Relaxed structures: Hf3ZrN2

A uniaxial stress strained Hf3ZrN2 along [001]. Positive strain is tensile. Indices refer to the conventional cell of the ordered crystal (Amm2). On the tetragonal axes of the simpler crystal in which Zr and Hf aren't told apart, [001] is of the type <110>. The atoms and the rest of the lattice relaxed, so that the only stress is the imposed one.

Hf3ZrN2 (Amm2), unstable to distortion according to a learned potential, relaxed in PBEsol (VASP):
{"group": "Amm2", "cell": {"a": 3.235, "b": 7.473, "c": 7.544}, "sites": [["Hf", "2b", 0.5, 0, 0.7961], ["Hf", "4d", 0, 0.2043, 0.5002], ["N", "2a", 0, 0, 0.9958], ["N", "2b", 0.5, 0, 0.5028], ["Zr", "2b", 0.5, 0, 0.2049]]}

Hf3ZrN2 (Amm2), -2.4% uniaxial strain along [001], relaxed in PBEsol (VASP):
{"group": "Amm2", "cell": {"a": 3.253, "b": 7.513, "c": 7.363}, "sites": [["Hf", "2b", 0.5, 0, 0.7963], ["Hf", "4d", 0, 0.2053, 0.5002], ["N", "2a", 0, 0, 0.996], ["N", "2b", 0.5, 0, 0.5026], ["Zr", "2b", 0.5, 0, 0.2046]]}

Hf3ZrN2 (Amm2), -1.2% uniaxial strain along [001], relaxed in PBEsol (VASP):
{"group": "Amm2", "cell": {"a": 3.243, "b": 7.495, "c": 7.454}, "sites": [["Hf", "2b", 0.5, 0, 0.7963], ["Hf", "4d", 0, 0.2047, 0.5002], ["N", "2a", 0, 0, 0.9959], ["N", "2b", 0.5, 0, 0.5027], ["Zr", "2b", 0.5, 0, 0.2047]]}

Hf3ZrN2 (Amm2), +1.2% uniaxial strain along [001], relaxed in PBEsol (VASP):
{"group": "Amm2", "cell": {"a": 3.226, "b": 7.454, "c": 7.635}, "sites": [["Hf", "2b", 0.5, 0, 0.7961], ["Hf", "4d", 0, 0.2039, 0.5002], ["N", "2a", 0, 0, 0.9957], ["N", "2b", 0.5, 0, 0.5028], ["Zr", "2b", 0.5, 0, 0.205]]}

Hf3ZrN2 (Amm2), +2.4% uniaxial strain along [001], relaxed in PBEsol (VASP):
{"group": "Amm2", "cell": {"a": 3.218, "b": 7.437, "c": 7.725}, "sites": [["Hf", "2b", 0.5, 0, 0.7961], ["Hf", "4d", 0, 0.2036, 0.5002], ["N", "2a", 0, 0, 0.9956], ["N", "2b", 0.5, 0, 0.5029], ["Zr", "2b", 0.5, 0, 0.205]]}

Hf3ZrN2 (Amm2), +2.4% uniaxial strain along [001], other dimensions held, relaxed in PBEsol (VASP):
{"group": "Amm2", "cell": {"a": 3.235, "b": 7.472, "c": 7.725}, "sites": [["Hf", "2b", 0.5, 0, 0.7964], ["Hf", "4d", 0, 0.2035, 0.5002], ["N", "2a", 0, 0, 0.9955], ["N", "2b", 0.5, 0, 0.5029], ["Zr", "2b", 0.5, 0, 0.2048]]}
